Relaxed structures: LiVP3O10H

In LiVP3O10H, every V atom was replaced by As, Nb or Ta. Each began in the structure of LiVP3O10H, and the atoms and the lattice relaxed within its symmetry.

LiVP3O10H (C2), spin-polarized, relaxed in PBEsol:
{"group": "C2", "cell": {"a": 9.208, "b": 8.829, "c": 6.249, "beta": 112.07}, "sites": [["H", "2a", 0, 0.7654, 0], ["Li", "2b", 0, 0.7952, 0.5], ["O", "4c", 0.0525, 0.7576, 0.8468], ["O", "4c", 0.0527, 0.3574, 0.339], ["O", "4c", 0.1396, 0.5628, 0.6357], ["O", "4c", 0.1565, 0.1906, 0.0304], ["O", "4c", 0.1614, 0.5062, 0.0494], ["P", "2b", 0, 0.4461, 0.5], ["P", "4c", 0.1797, 0.6316, 0.8968], ["V", "2a", 0, 0.3481, 0]]}

LiNbP3O10H (C2), held on the lattice of LiVP3O10H, relaxed in PBEsol:
{"group": "C2", "cell": {"a": 9.209, "b": 8.83, "c": 6.249, "beta": 112.06}, "sites": [["H", "2a", 0, 0.7717, 0], ["Li", "2b", 0, 0.814, 0.5], ["Nb", "2a", 0, 0.3486, 0], ["O", "4c", 0.0472, 0.7604, 0.8411], ["O", "4c", 0.0715, 0.3452, 0.3614], ["O", "4c", 0.1349, 0.5501, 0.6514], ["O", "4c", 0.1636, 0.1907, 0.0357], ["O", "4c", 0.1657, 0.5196, 0.0756], ["P", "2b", 0, 0.435, 0.5], ["P", "4c", 0.1733, 0.6328, 0.8997]]}
